Crystal record: Ta3Ir2Co6Al (Cm)

The starting structure is that of Ta3Co8Al (R3m), with 1/4 of the Co replaced by Ir in one ordered arrangement.

VASP relaxed the cell in PBEsol, with PBE PAW potentials (Al, Co, Ta_pv, Ir), a 450 eV cutoff, Gaussian smearing of 0.1 eV. A copy was also relaxed with the machine-learned potential PET-OMat-S.

Computing times, on virtual CPUs of a shared server
Method | k-points | One run
PBEsol (VASP) | 8×8×4 | 2.1 min on 6 CPUs
r2SCAN (VASP) | 8×8×4 | 3.1 min on 16 CPUs
PET-OMat-S | n/a | under 1 s on 1 CPU
One run is the wall time to compute the 12-atom cell from scratch, at fixed geometry with those k-points, plus any analysis of its bands, orbitals and charges, which differs between methods.

A machine-learned potential finds that this structure, once disturbed, distorts and gains at least 22 meV per atom. The density of states is a broadened average over interpolated bands, and can be 20% or more from the value at the Fermi level itself. The properties listed below are for a state with no moment on Co. The k-mesh alone can make changes of about 3% in the density of states, so its trend here is hardly resolved.

Property | Method and value
Formation energy (eV/atom) | PBEsol gives −0.269, PET-OMat-S gives −0.254
Volume per atom (Å³) | PBEsol gives 12.95, PET-OMat-S gives 13.41
Density of states within 0.4 eV of E_F (states/eV per atom) | PBEsol gives 1.12

It has no band gap in PBEsol, and the states at the Fermi level are mainly Co d.

At 0 K, PET-OMat-S finds it unstable, with imaginary vibration at the zone centre (down to 69i cm⁻¹).

The crystal is monoclinic (Cm). Its primitive cell in extended XYZ format, in Å:
12
Lattice="4.0728 -2.4756 -0.0307 4.0728 2.4756 -0.0307 -2.773 0 7.7243" pbc="T T T"
Al -0.065 0 2.842
Co 2.03 -1.243 1.378
Co 2.03 1.243 1.378
Co 5.673 0 3.295
Co 0.113 0 7.269
Co 4.115 0 1.495
Co -1.563 0 5.658
Ta 2.629 0 6.765
Ta 0.027 0 0.11
Ta 2.675 0 3.649
Ir 0.506 1.228 5.158
Ir 0.506 -1.228 5.158